Fe6Co2PdPtNi2 (Cm)

Fe6Co2PdPtNi2 was built from Fe3CoPtNi (Amm2; itself made from CoFe by substitution) by replacing 50% of the Pt by Pd in an ordered pattern.

How was it computed?
We optimised the atoms and lattice with plane-wave PBEsol in VASP, keeping the symmetry. We then ran r2SCAN (GPAW) on the result. For comparison we relaxed it with the machine-learned potential PET-OMat-S.

Computing times, on virtual CPUs of a shared Intel Xeon server
Method | k-points | One run
PBEsol (VASP) | 7×7×6 | not given
r2SCAN (GPAW) | 7×7×6 | 36 min on 8 CPUs
PET-OMat-S | n/a | under 1 s on 1 CPU
PBEsol+DMFT (w2dynamics) | 8×8×6 | not given
One run is the wall time to compute the 12-atom cell from scratch, at fixed geometry with those k-points, plus any analysis of its bands, orbitals and charges, which differs between methods. DMFT's k-points and times are for primitive cells, which can have fewer atoms, and one run covers its bands and all the iterations of its loop.

The density of states is a broadened average over interpolated bands, and can be 20% or more from the value at the Fermi level itself. The spins were started parallel, and another order may lie lower.

Where are the atoms?
The crystal is monoclinic (Cm). Its primitive cell in fractional coordinates:
a, b, c = 5.092, 5.092, 5.683 Å; α, β, γ = 103.17°, 103.17°, 89.02°
Fe 0.0035 0.0034 0.0139
Fe 0.5034 0.5035 0.0139
Fe 0.666 0.6659 0.664
Fe 0.1659 0.166 0.664
Fe 0.8305 0.8307 0.3223
Fe 0.3307 0.3305 0.3223
Co 0.3319 0.8319 0.3252
Co 0.8304 0.3304 0.3238
Ni 0.5018 0.0018 0.0069
Ni 0.0014 0.5014 0.0061
Pd 0.6673 0.1673 0.669
Pt 0.1671 0.6671 0.6685

What is known of its stability?
At 0 K, PET-OMat-S finds no imaginary vibration in a supercell of 48 atoms.

What does the calculation predict?
Property | Method and value
Formation energy (eV/atom) | PBEsol gives −0.026, PET-OMat-S gives −0.045
Spin moment per atom (μB) | PBEsol gives 1.71, r2SCAN gives 1.88
Volume per atom (Å³) | PBEsol gives 11.63, PET-OMat-S gives 12.17
Bulk modulus (GPa) | PET-OMat-S gives 152
Density of states within 0.4 eV of E_F (states/eV per atom) | PBEsol gives 1.07, r2SCAN gives 0.76

It has no band gap in PBEsol, and the states at the Fermi level are mainly Fe d and Co d. Dynamical mean-field theory (PBEsol+DMFT in w2dynamics; U = 7.3 eV and J = 0.88 eV on Co d; U = 6.6 eV and J = 0.82 eV on Fe d; U = 8.5 eV and J = 0.93 eV on Ni d; U = 5.1 eV and J = 0.7 eV on Pd d) describes the paramagnet at 600 K. Such results depend on U and J. The paramagnet is a bad metal, in which d electrons of Fe scatter too strongly to form quasiparticles, so it has no mass enhancement. It has unscreened d moments of up to 2.3 μB.